Cubic NaSrLaTeO6 from first principles

NaSrLaTeO6 was modelled from LiBaPrTeO6 (F-43m) by replacing Pr by La, then replacing Li by Ag, then replacing Ba by Sr, then replacing Ag by Na.

The geometry is from PBE (our DFT code, 420 eV cutoff) under symmetry constraints. Single-point runs followed with the hybrid HSE06 (our DFT code). Values from the machine-learned potential SevenNet-0 follow a separate relaxation.

Computing times, on virtual CPUs of a shared Intel Xeon (Granite Rapids) server
Method | k-points | One run
PBE (our DFT code) | 6×6×6 | 11 s on 1 CPU
r2SCAN (our DFT code) | 6×6×6 | 86 s on 1 CPU
HSE06 (our DFT code) | 4×4×4 | 2.6 min on 1 CPU
SevenNet-0 | n/a | under 1 s on 1 CPU
One run is the wall time to compute the 10-atom cell from scratch, at fixed geometry with those k-points, plus any analysis of its bands, orbitals and charges, which differs between methods.

A machine-learned potential finds that this structure, once disturbed, distorts and gains at least 125 meV per atom. Spin-orbit coupling is left out of the properties listed below, though the crystal holds Te.

The crystal is cubic (F-43m). Its primitive cell in fractional coordinates:
a, b, c = 5.77, 5.77, 5.77 Å; α, β, γ = 60°, 60°, 60°
Na 0 0 0
O 0.7358 0.2642 0.2642
O 0.7358 0.7358 0.2642
O 0.7358 0.2642 0.7358
O 0.2642 0.7358 0.2642
O 0.2642 0.2642 0.7358
O 0.2642 0.7358 0.7358
Te 0.5 0.5 0.5
Sr 0.75 0.75 0.75
La 0.25 0.25 0.25

Property | Method and value
Band gap (eV) | PBE gives 2.98, HSE06 gives 5.12
Formation energy (eV/atom) | PBE gives −2.135, SevenNet-0 gives −2.206
Volume per atom (Å³) | PBE gives 13.59, SevenNet-0 gives 13.66
Harmonic-mean electron mass (m_e) | PBE gives 2.448
Highest TO phonon at Γ (cm⁻¹) | PBE gives 750, SevenNet-0 gives 776

In PBE the gap is direct; the valence edge is mainly O p; the conduction edge is mainly La f. In VASP, PBE gives a harmonic-mean electron mass of 1.932 m_e.

At 0 K, PBE finds it unstable, with imaginary vibration at the zone centre (down to 219i cm⁻¹).